Hexagonal VNi3Si2 from first principles

VNi3Si2 was built from CoNi3Si2 (P-6m2; itself made from Ni2Si by substitution) by replacing Co by V.

r2SCAN: meta-GGA DFT (VASP), gave the structure
PBEsol: plane-wave DFT (VASP), relaxed for itself
RPA@r2SCAN: random-phase approximation (VASP), at the r2SCAN geometry
PET-OMat-S: machine-learned potential, relaxed for itself

Computing times, on virtual CPUs of a shared Intel Xeon server
Method | k-points | One run
r2SCAN (VASP) | 11×11×7 | 4.4 min on 1 CPU
PBEsol (VASP) | 11×11×7 | 62 s on 1 CPU
TM (VASP) | 11×11×7 | 5.2 min on 1 CPU
RPA@r2SCAN (VASP) | n/a | 39 min on 16 CPUs
PET-OMat-S | n/a | under 1 s on 1 CPU
One run is the wall time to compute the 6-atom cell from scratch, at fixed geometry with those k-points, plus any analysis of its bands, orbitals and charges, which differs between methods. The RPA's time for a cell covers about twenty starts of its program, on the primitive cell and several k-meshes, which count as one run.

A machine-learned potential finds that this structure, once disturbed, distorts and gains at least 131 meV per atom. The properties listed below are for a state with no moment on Ni. The RPA's numerical error is about 5 meV per atom in a crystal with a clear gap and 15 in one without, or at times three times that, so it doesn't resolve smaller differences. Its formation energies count from magnetic elements whose own energies can be 0.1 to 0.2 eV per atom off. The density of states is a broadened average over interpolated bands, and can be 20% or more from the value at the Fermi level itself.

The crystal is hexagonal (P-6m2). Its primitive cell in extended XYZ format, in Å:
6
Lattice="4.0347 0 0 -2.0174 3.4942 0 0 0 4.8863" pbc="T T T"
Si 2.017 1.165 0
Si 0 2.329 2.443
V 2.017 1.165 2.443
Ni 0 2.329 0
Ni 0 0 1.223
Ni 0 0 3.663

Method | Formation energy (eV/atom) | Volume per atom (Å³) | Density of states at E_F (states/eV per atom)
r2SCAN | −0.263 | 11.48 | 0.69
PBEsol | −0.349 | 11.39 | 0.77
RPA@r2SCAN | −0.195 | n/a | n/a
PET-OMat-S | −0.294 | 11.73 | n/a

It has no band gap in r2SCAN, and the states at the Fermi level are mainly Ni d and V d.

At 0 K, PET-OMat-S finds it unstable against strain.